Relaxed structures: LiLa2FeO6

In LiLa2FeO6, one Fe atom in 4 was replaced by Cu, Te or Re. All runs used one cell of 40 atoms, in which the atoms and the lattice relaxed.

Cu substituting for Fe in LiLa2FeO6 (R-3), 1 in 4, spin-polarized, not the ground state, relaxed in r2SCAN:
{"group": "R-3", "cell": {"a": 10.89, "c": 13.087}, "sites": [["Cu", "3b", 0, 0, 0.5], ["Fe", "9d", 0, 0.5, 0.5], ["La", "6c", 0, 0, 0.2503], ["La", "18f", 0.0012, 0.4993, 0.2497], ["Li", "3a", 0, 0, 0], ["Li", "9e", 0, 0.5, 0], ["O", "18f", 0.0069, 0.2309, 0.7549], ["O", "18f", 0.0106, 0.7333, 0.7508], ["O", "18f", 0.0572, 0.1592, 0.419], ["O", "18f", 0.0627, 0.8866, 0.9135]]}

Cu substituting for Fe in LiLa2FeO6 (R-3), 1 in 4, spin-polarized, not the ground state, relaxed in PBEsol:
{"group": "R-3", "cell": {"a": 10.829, "c": 12.956}, "sites": [["Cu", "3b", 0, 0, 0.5], ["Fe", "9d", 0, 0.5, 0.5], ["La", "6c", 0, 0, 0.2503], ["La", "18f", 0.001, 0.4987, 0.2496], ["Li", "3a", 0, 0, 0], ["Li", "9e", 0, 0.5, 0], ["O", "18f", 0.0062, 0.2296, 0.7547], ["O", "18f", 0.0104, 0.7324, 0.75], ["O", "18f", 0.0558, 0.16, 0.4184], ["O", "18f", 0.0612, 0.8857, 0.9139]]}

Cu substituting for Fe in LiLa2FeO6 (R-3), 1 in 4, spin-polarized, not the ground state, relaxed in r2SCAN+rVV10:
{"group": "R-3", "cell": {"a": 10.831, "c": 13.053}, "sites": [["Cu", "3b", 0, 0, 0.5], ["Fe", "9d", 0, 0.5, 0.5], ["La", "6c", 0, 0, 0.2499], ["La", "18f", 0.0015, 0.4996, 0.2498], ["Li", "3a", 0, 0, 0], ["Li", "9e", 0, 0.5, 0], ["O", "18f", 0.0062, 0.2325, 0.7547], ["O", "18f", 0.0101, 0.7349, 0.7506], ["O", "18f", 0.0599, 0.1599, 0.419], ["O", "18f", 0.064, 0.8889, 0.9134]]}

Te substituting for Fe in LiLa2FeO6 (R-3), 1 in 4, spin-polarized, not the ground state, relaxed in r2SCAN:
{"group": "R-3", "cell": {"a": 10.98, "c": 13.24}, "sites": [["Fe", "9d", 0, 0.5, 0.5], ["La", "6c", 0, 0, 0.2456], ["La", "18f", 0.0151, 0.5113, 0.7495], ["Li", "3a", 0, 0, 0], ["Li", "9e", 0, 0.5, 0], ["O", "18f", 0.0015, 0.7255, 0.7625], ["O", "18f", 0.0174, 0.2318, 0.7468], ["O", "18f", 0.0415, 0.1586, 0.4173], ["O", "18f", 0.0741, 0.8999, 0.9148], ["Te", "3b", 0, 0, 0.5]]}

Te substituting for Fe in LiLa2FeO6 (R-3), 1 in 4, spin-polarized, not the ground state, relaxed in PBEsol:
{"group": "R-3", "cell": {"a": 10.917, "c": 13.126}, "sites": [["Fe", "9d", 0, 0.5, 0.5], ["La", "6c", 0, 0, 0.2458], ["La", "18f", 0.0164, 0.5126, 0.7497], ["Li", "3a", 0, 0, 0], ["Li", "9e", 0, 0.5, 0], ["O", "18f", 0.0003, 0.2759, 0.2362], ["O", "18f", 0.0177, 0.2312, 0.7456], ["O", "18f", 0.0394, 0.1594, 0.4162], ["O", "18f", 0.0751, 0.9014, 0.9152], ["Te", "3b", 0, 0, 0.5]]}

Te substituting for Fe in LiLa2FeO6 (R-3), 1 in 4, spin-polarized, not the ground state, relaxed in r2SCAN+rVV10:
{"group": "R-3", "cell": {"a": 10.929, "c": 13.188}, "sites": [["Fe", "9d", 0, 0.5, 0.5], ["La", "6c", 0, 0, 0.2454], ["La", "18f", 0.0147, 0.5109, 0.7496], ["Li", "3a", 0, 0, 0], ["Li", "9e", 0, 0.5, 0], ["O", "18f", 0.0015, 0.7269, 0.7616], ["O", "18f", 0.0163, 0.2328, 0.747], ["O", "18f", 0.0436, 0.1596, 0.4172], ["O", "18f", 0.0745, 0.9009, 0.9148], ["Te", "3b", 0, 0, 0.5]]}

Re substituting for Fe in LiLa2FeO6 (R-3), 1 in 4, spin-polarized, not the ground state, relaxed in r2SCAN:
40
Lattice="0.0006 6.322 4.4163 -5.4772 -3.1622 4.4173 5.4766 -3.1612 4.4173" pbc="T T T"
La -0.007 0.001 3.219
O -1.388 -2.011 3.401
O 2.424 -0.181 3.389
O -1.057 2.21 3.4
Li -0.003 -3.16 4.414
O 4.01 -3.905 5.538
La -2.872 -1.712 5.512
La 2.913 -1.63 5.502
O -5.383 -1.527 5.549
O 0.408 -1.473 5.55
O -1.482 0.383 5.547
La -0.052 3.342 5.501
O 1.375 5.417 5.53
O 1.071 1.093 5.551
O -1.483 -3.698 5.722
O 3.943 0.559 5.713
O -2.466 3.127 5.726
Fe -2.741 -4.741 6.622
Fe 2.736 -4.74 6.622
Re -0.002 0.001 6.622
O 2.461 -3.125 7.518
O -3.948 -0.556 7.531
O 1.479 3.701 7.522
O -1.38 -5.414 7.713
La 0.048 -3.339 7.742
O -1.076 -1.09 7.693
O 1.477 -0.38 7.697
O -0.413 1.476 7.694
O 5.378 1.53 7.695
La -2.917 1.633 7.742
La 2.868 1.715 7.732
O -4.015 3.907 7.706
Li -0.003 -6.321 8.831
Li -2.741 -1.58 8.831
Li 2.736 -1.579 8.831
O 1.052 -2.207 9.844
O 1.383 2.014 9.843
O -2.429 0.183 9.855
La 0.002 0.002 10.025
Fe -0.003 -3.16 11.039

Re substituting for Fe in LiLa2FeO6 (R-3), 1 in 4, spin-polarized, not the ground state, relaxed in PBEsol:
40
Lattice="0.0004 6.2831 4.371 -5.4417 -3.1417 4.3707 5.4409 -3.1407 4.3704" pbc="T T T"
La -0.004 0.003 3.193
O -1.365 -1.998 3.37
O 2.41 -0.176 3.367
O -1.053 2.185 3.373
Li -0.003 -3.139 4.367
La -2.854 -1.692 5.45
La 2.889 -1.62 5.446
La -0.044 3.317 5.448
O 3.984 -3.879 5.477
O -5.357 -1.513 5.482
O 0.417 -1.475 5.48
O -1.49 0.375 5.477
O 1.066 1.103 5.477
O 1.364 5.393 5.478
O -1.475 -3.66 5.668
O 3.904 0.557 5.668
O -2.439 3.106 5.672
Fe -2.724 -4.71 6.552
Fe 2.718 -4.71 6.552
Re -0.003 0.002 6.553
O 2.434 -3.101 7.433
O -3.909 -0.552 7.437
O 1.47 3.665 7.437
O -1.369 -5.388 7.627
O -1.071 -1.098 7.628
O 1.485 -0.371 7.628
O -0.422 1.479 7.625
O 5.352 1.518 7.623
O -3.989 3.884 7.628
La 0.039 -3.313 7.657
La -2.894 1.625 7.659
La 2.848 1.696 7.655
Li -0.003 -6.28 8.738
Li -2.723 -1.568 8.738
Li 2.718 -1.568 8.738
O 1.048 -2.181 9.732
O -2.415 0.18 9.738
O 1.36 2.002 9.735
La -0.001 0.002 9.912
Fe -0.003 -3.139 10.923

Re substituting for Fe in LiLa2FeO6 (R-3), 1 in 4, spin-polarized, not the ground state, relaxed in r2SCAN+rVV10:
40
Lattice="0.0004 6.2956 4.4002 -5.4511 -3.146 4.3972 5.452 -3.1461 4.3982" pbc="T T T"
La -0.003 0.004 3.204
O -1.374 -2.022 3.377
O 2.436 -0.172 3.376
O -1.068 2.206 3.379
Li -0.002 -3.144 4.394
O 3.997 -3.881 5.514
La -2.859 -1.689 5.48
La 2.893 -1.625 5.479
O -5.364 -1.518 5.518
O 0.388 -1.476 5.524
O -1.475 0.406 5.521
O 1.085 1.079 5.524
La -0.042 3.324 5.483
O 1.363 5.405 5.517
O -1.476 -3.69 5.678
O 3.934 0.572 5.679
O -2.465 3.127 5.679
Fe -2.727 -4.717 6.593
Fe 2.724 -4.717 6.593
Re -0.002 0.004 6.594
O 2.462 -3.119 7.509
O -3.938 -0.564 7.51
O 1.473 3.697 7.51
O -1.367 -5.398 7.672
La 0.038 -3.316 7.706
O -1.089 -1.071 7.664
O 1.471 -0.399 7.667
O -0.391 1.483 7.664
O 5.36 1.526 7.671
La -2.896 1.633 7.709
La 2.856 1.696 7.709
O -4 3.888 7.674
Li -0.001 -6.29 8.792
Li -2.727 -1.569 8.793
Li 2.724 -1.569 8.793
O 1.065 -2.198 9.809
O -2.439 0.179 9.812
O 1.371 2.03 9.811
La 0 0.004 9.985
Fe -0.001 -3.142 10.992
